Relaxed structures: AgLiTa2O6

Hydrostatic pressure was applied to AgLiTa2O6. The atoms and the lattice relaxed at each pressure.

AgLiTa2O6 (Cmmm), at 3 GPa, relaxed in PBE (VASP):
{"group": "Cmmm", "cell": {"a": 7.731, "b": 7.774, "c": 3.96}, "sites": [["Ag", "2d", 0, 0, 0.5], ["Li", "2c", 0, 0.5, 0.5], ["O", "4f", 0.25, 0.25, 0.5], ["O", "4g", 0.1936, 0, 0], ["O", "4i", 0, 0.3155, 0], ["Ta", "4e", 0.25, 0.25, 0]]}

AgLiTa2O6 (Cmmm), at 12 GPa, relaxed in PBE (VASP):
{"group": "Cmmm", "cell": {"a": 7.581, "b": 7.636, "c": 3.919}, "sites": [["Ag", "2d", 0, 0, 0.5], ["Li", "2c", 0, 0.5, 0.5], ["O", "4f", 0.25, 0.25, 0.5], ["O", "4g", 0.1856, 0, 0], ["O", "4i", 0, 0.3247, 0], ["Ta", "4e", 0.25, 0.25, 0]]}
